Relaxed structures: MgCd2Zn4S7

In MgCd2Zn4S7, one S atom in 14 (site 6 of 7) was replaced by Cl or As. All runs used one cell of 28 atoms, in which the atoms and the lattice relaxed.

MgCd2Zn4S7 (Cm), relaxed in r2SCAN:
{"group": "Cm", "cell": {"a": 28.173, "b": 3.916, "c": 5.571, "beta": 101.38}, "sites": [["Cd", "2a", 0.1411, 0, 0.144], ["Cd", "2a", 0.3592, 0.5, 0.8632], ["Mg", "2a", 0.2852, 0, 0.2833], ["S", "2a", 0.0008, 0.5, 0.7642], ["S", "2a", 0.0663, 0, 0.332], ["S", "2a", 0.1405, 0.5, 0.8577], ["S", "2a", 0.2155, 0, 0.4821], ["S", "2a", 0.2811, 0.5, 0.0246], ["S", "2a", 0.3614, 0, 0.5796], ["S", "2a", 0.4342, 0.5, 0.2001], ["Zn", "2a", 0.0003, 0, 0.0031], ["Zn", "2a", 0.0679, 0.5, 0.5692], ["Zn", "2a", 0.2125, 0.5, 0.7105], ["Zn", "2a", 0.4339, 0, 0.4364]]}

MgCd2Zn4S7 (Cm), relaxed in r2SCAN+D3(BJ)-ATM:
{"group": "Cm", "cell": {"a": 28.07, "b": 3.9, "c": 5.55, "beta": 101.38}, "sites": [["Cd", "2a", 0.1411, 0, 0.1442], ["Cd", "2a", 0.3592, 0.5, 0.8637], ["Mg", "2a", 0.2853, 0, 0.2837], ["S", "2a", 0.0009, 0.5, 0.7642], ["S", "2a", 0.0663, 0, 0.3319], ["S", "2a", 0.1405, 0.5, 0.8574], ["S", "2a", 0.2156, 0, 0.4821], ["S", "2a", 0.2811, 0.5, 0.0248], ["S", "2a", 0.3615, 0, 0.5795], ["S", "2a", 0.4342, 0.5, 0.2], ["Zn", "2a", 0.0003, 0, 0.0026], ["Zn", "2a", 0.0679, 0.5, 0.569], ["Zn", "2a", 0.2125, 0.5, 0.7105], ["Zn", "2a", 0.4339, 0, 0.4363]]}

Cl substituting for S (site 6 of 7) in MgCd2Zn4S7 (Cm), 1 in 14, relaxed in r2SCAN:
28
Lattice="-1.1049 -3.8836 5.5246 -1.1048 3.8819 5.5234 -14.2353 1.9412 -0.0303" pbc="T T T"
Zn -14.181 1.948 0.015
Cd -10.353 1.94 0.807
S -2.031 0.051 1.118
Mg -6.407 1.941 1.639
S -12.688 1.944 1.82
Zn -2.406 1.94 2.508
S -8.638 1.941 2.666
Zn -12.901 -0.001 3.133
Zn -12.945 3.881 3.139
S -4.607 1.943 3.336
Zn -9.017 -0.007 3.909
S -15.022 -0.002 4.203
S -15.048 3.881 4.222
S -11.202 -0.008 4.726
S -11.22 3.887 4.721
Cd -4.998 -0.129 4.86
Zn -15.3 1.933 5.533
S -7.444 -0.053 5.633
S -7.452 3.933 5.632
Cd -11.505 1.941 6.302
S -3.146 -0.054 6.64
Mg -7.695 1.94 6.924
S -13.814 1.935 7.343
Zn -3.139 1.94 7.791
S -9.779 1.938 8.159
Cl -5.654 1.946 8.244
Zn -10.136 0.004 9.437
Cd -6.104 0.134 10.39

Cl substituting for S (site 6 of 7) in MgCd2Zn4S7 (Cm), 1 in 14, relaxed in PBEsol:
28
Lattice="-1.1067 -3.8834 5.4798 -1.1072 3.8817 5.4785 -14.1274 1.942 -0.003" pbc="T T T"
Zn -14.08 1.943 0.023
Cd -10.298 1.94 0.805
S -2.041 0.042 1.086
Mg -6.382 1.941 1.61
S -12.605 1.943 1.826
Zn -2.356 1.94 2.451
S -8.595 1.942 2.654
Zn -12.808 0.001 3.124
Zn -12.841 3.881 3.125
S -4.553 1.942 3.251
Zn -8.961 0.005 3.894
Zn -8.973 3.877 3.895
S -14.913 0 4.197
S -14.936 3.882 4.199
S -11.126 -0.002 4.72
S -11.141 3.883 4.714
Cd -4.976 -0.005 4.817
Cd -4.978 3.893 4.818
Zn -15.194 1.94 5.499
S -7.372 -0.03 5.6
S -7.378 3.911 5.598
Cd -11.431 1.942 6.274
S -3.153 -0.044 6.565
Mg -7.631 1.941 6.944
S -13.726 1.938 7.306
Zn -3.143 1.94 7.735
S -9.734 1.939 8.134
Cl -5.621 1.943 8.368

Cl substituting for S (site 6 of 7) in MgCd2Zn4S7 (Cm), 1 in 14, relaxed in r2SCAN+D3(BJ)-ATM:
28
Lattice="-1.0998 -3.8617 5.5059 -1.0998 3.8604 5.5049 -14.1797 1.9305 -0.032" pbc="T T T"
Zn -14.125 1.939 0.013
Cd -10.309 1.929 0.808
S -2.022 0.056 1.114
Mg -6.373 1.93 1.647
S -12.637 1.934 1.811
Zn -2.401 1.929 2.508
S -8.601 1.931 2.658
Zn -12.853 0 3.12
Zn -12.896 3.859 3.128
S -4.59 1.932 3.345
Zn -8.984 -0.009 3.895
S -14.965 -0.002 4.184
S -14.989 3.86 4.208
S -11.16 -0.009 4.706
S -11.177 3.867 4.702
Cd -4.979 -0.16 4.846
Zn -15.24 1.92 5.512
S -7.417 -0.06 5.613
S -7.423 3.919 5.611
Cd -11.459 1.93 6.281
S -3.132 -0.059 6.618
Mg -7.665 1.93 6.892
S -13.76 1.924 7.315
Zn -3.127 1.929 7.76
S -9.737 1.927 8.126
Cl -5.623 1.935 8.189
Zn -10.097 0.006 9.404
Cd -6.078 0.165 10.356

Cl substituting for S (site 6 of 7) in MgCd2Zn4S7 (Cm), 1 in 14, relaxed in HSE06:
28
Lattice="-1.1135 -3.9174 5.5426 -1.1137 3.9158 5.5415 -14.2922 1.9587 -0.0192" pbc="T T T"
Zn -14.241 1.96 0.02
Cd -10.395 1.957 0.807
S -2.056 0.041 1.107
Mg -6.445 1.958 1.627
S -12.729 1.96 1.831
Zn -2.418 1.957 2.491
S -8.673 1.959 2.669
Zn -12.943 0 3.153
Zn -12.988 3.914 3.153
S -4.64 1.961 3.319
Zn -9.045 -0.001 3.93
Zn -9.062 3.915 3.933
S -15.078 -0.001 4.228
S -15.113 3.916 4.231
S -11.241 -0.004 4.767
S -11.263 3.919 4.761
Cd -5.032 -0.056 4.878
Cd -5.035 3.978 4.884
Zn -15.366 1.955 5.557
S -7.465 -0.039 5.673
S -7.475 3.953 5.672
Cd -11.548 1.959 6.33
S -3.178 -0.043 6.648
Mg -7.73 1.957 6.976
S -13.862 1.955 7.373
Zn -3.176 1.957 7.826
S -9.825 1.955 8.197
Cl -5.708 1.963 8.346

As substituting for S (site 6 of 7) in MgCd2Zn4S7 (Cm), 1 in 14, relaxed in r2SCAN:
28
Lattice="-1.1143 -3.8691 5.5235 -1.1134 3.8689 5.5236 -14.2232 1.9327 -0.0043" pbc="T T T"
Zn -14.182 1.944 0.02
Cd -10.358 1.934 0.805
S -2.038 0.008 1.11
Mg -6.43 1.932 1.598
S -12.682 1.935 1.825
Zn -2.342 1.934 2.429
S -8.63 1.934 2.658
Zn -12.884 0 3.145
Zn -12.926 3.867 3.147
S -4.571 1.934 3.24
Zn -8.983 -0.014 3.911
S -14.972 0 4.222
S -15.036 3.867 4.219
S -11.167 -0.006 4.728
S -11.195 3.872 4.724
Cd -4.971 -0.043 4.855
Cd -4.97 3.913 4.859
Zn -15.318 1.923 5.537
S -7.398 -0.031 5.628
S -7.405 3.895 5.627
Cd -11.545 1.931 6.293
S -3.165 -0.006 6.635
Mg -7.69 1.932 7
S -13.834 1.932 7.349
Zn -3.407 1.937 7.977
S -9.829 1.931 8.143
As -5.702 1.933 8.611
Zn -10.114 0.01 9.437

As substituting for S (site 6 of 7) in MgCd2Zn4S7 (Cm), 1 in 14, relaxed in PBEsol:
28
Lattice="-1.1058 -3.8428 5.4874 -1.105 3.8424 5.4873 -14.1326 1.9198 -0.008" pbc="T T T"
Zn -14.093 1.929 0.016
Cd -10.296 1.921 0.798
S -2.028 0.006 1.101
Mg -6.38 1.919 1.595
S -12.6 1.922 1.81
Zn -2.324 1.921 2.413
S -8.588 1.921 2.636
Zn -12.796 0 3.123
Zn -12.842 3.84 3.125
S -4.528 1.921 3.232
Zn -8.929 -0.012 3.885
S -14.871 0 4.193
S -14.938 3.841 4.188
S -11.098 -0.006 4.703
S -11.127 3.846 4.697
Cd -4.935 -0.045 4.82
Cd -4.933 3.888 4.823
Zn -15.221 1.911 5.496
S -7.34 -0.033 5.574
S -7.346 3.871 5.571
Cd -11.478 1.919 6.249
S -3.147 -0.005 6.59
Mg -7.647 1.919 6.953
S -13.747 1.919 7.299
Zn -3.368 1.923 7.925
S -9.785 1.918 8.088
As -5.656 1.92 8.55
Zn -10.053 0.009 9.374

As substituting for S (site 6 of 7) in MgCd2Zn4S7 (Cm), 1 in 14, relaxed in r2SCAN+D3(BJ)-ATM:
28
Lattice="-1.1103 -3.8513 5.504 -1.1097 3.851 5.5039 -14.1703 1.9243 -0.0037" pbc="T T T"
Cd -10.318 1.926 0.806
S -2.03 0.007 1.105
Mg -6.403 1.924 1.598
S -12.634 1.926 1.818
Zn -2.333 1.925 2.421
S -8.595 1.926 2.65
Zn -12.836 0 3.134
Zn -12.88 3.849 3.137
S -4.553 1.925 3.23
Zn -8.95 -0.014 3.898
S -14.916 0 4.207
S -14.981 3.85 4.204
S -11.126 -0.006 4.71
S -11.154 3.855 4.706
Cd -4.956 -0.045 4.84
Cd -4.954 3.897 4.844
Zn -15.24 -1.916 5.523
Zn -15.262 1.915 5.516
S -7.372 -0.032 5.609
S -7.378 3.879 5.607
Cd -11.505 1.923 6.272
S -3.154 -0.006 6.61
Mg -7.663 1.924 6.977
S -13.786 1.923 7.323
Zn -3.391 1.928 7.948
S -9.793 1.922 8.113
As -5.68 1.925 8.578
Zn -10.078 0.011 9.405

As substituting for S (site 6 of 7) in MgCd2Zn4S7 (Cm), 1 in 14, relaxed in HSE06:
28
Lattice="-1.121 -3.8853 5.5531 -1.1215 3.8859 5.5535 -14.276 1.9436 0.0042" pbc="T T T"
Cd -10.393 1.945 0.813
S -2.057 0.011 1.108
Mg -6.461 1.943 1.613
S -12.718 1.946 1.837
Zn -2.362 1.943 2.441
S -8.664 1.945 2.672
Zn -12.925 0.002 3.17
Zn -12.969 3.886 3.172
S -4.61 1.943 3.268
Zn -9.011 -0.012 3.941
S -15.029 0.002 4.246
S -15.096 3.887 4.244
S -11.208 -0.003 4.775
S -11.235 3.891 4.771
Cd -5.003 -0.038 4.886
Cd -5.002 3.924 4.89
Zn -15.357 -1.93 5.58
Zn -15.378 1.933 5.574
S -7.422 -0.029 5.676
S -7.431 3.916 5.674
Cd -11.583 1.942 6.333
S -3.192 -0.009 6.66
Mg -7.727 1.943 7.04
S -13.876 1.943 7.39
Zn -3.422 1.944 8.008
S -9.868 1.942 8.187
As -5.737 1.942 8.66
Zn -10.15 0.013 9.495
